Relaxed structures: HfTa2C3

Biaxial strain was applied to HfTa2C3 in the (001) plane. Positive strain is tensile. Indices refer to the conventional cell of the ordered crystal (Immm). On the cubic axes of the simpler crystal in which Hf and Ta aren't told apart, (001) is of the type {110}. The atoms and the rest of the lattice relaxed, so that the only stress is the imposed one.

HfTa2C3 (Immm), -0.5% biaxial strain in the (001) plane, relaxed in LDA (GPAW):
{"group": "Immm", "cell": {"a": 3.135, "b": 4.44, "c": 9.487}, "sites": [["C", "2b", 0, 0.5, 0.5], ["C", "4j", 0, 0.5, 0.1705], ["Hf", "2c", 0, 0, 0.5], ["Ta", "4i", 0, 0, 0.1654]]}

HfTa2C3 (Immm), -1% biaxial strain in the (001) plane, relaxed in LDA (GPAW):
{"group": "Immm", "cell": {"a": 3.119, "b": 4.418, "c": 9.515}, "sites": [["C", "2b", 0, 0.5, 0.5], ["C", "4j", 0, 0.5, 0.1705], ["Hf", "2c", 0, 0, 0.5], ["Ta", "4i", 0, 0, 0.1655]]}

HfTa2C3 (Immm), -1.5% biaxial strain in the (001) plane, relaxed in LDA (GPAW):
{"group": "Immm", "cell": {"a": 3.104, "b": 4.395, "c": 9.543}, "sites": [["C", "2b", 0, 0.5, 0.5], ["C", "4j", 0, 0.5, 0.1704], ["Hf", "2c", 0, 0, 0.5], ["Ta", "4i", 0, 0, 0.1656]]}

HfTa2C3 (Immm), -1.5% biaxial strain in the (001) plane, other dimensions held, relaxed in LDA (GPAW):
{"group": "Immm", "cell": {"a": 3.104, "b": 4.395, "c": 9.46}, "sites": [["C", "2b", 0, 0.5, 0.5], ["C", "4j", 0, 0.5, 0.1704], ["Hf", "2c", 0, 0, 0.5], ["Ta", "4i", 0, 0, 0.1655]]}
